Relaxed structures: In4Sb3P

In In4Sb3P, every P atom was replaced by N or As. Each began in the structure of In4Sb3P, and the atoms and the lattice relaxed within its symmetry.

In4Sb3As (P-43m), held on the lattice of In4Sb3P, relaxed in PBE (VASP):
{"group": "P-43m", "cell": {"a": 6.465}, "sites": [["As", "1b", 0.5, 0.5, 0.5], ["In", "4e", 0.2585, 0.2585, 0.7415], ["Sb", "3d", 0, 0, 0.5]]}
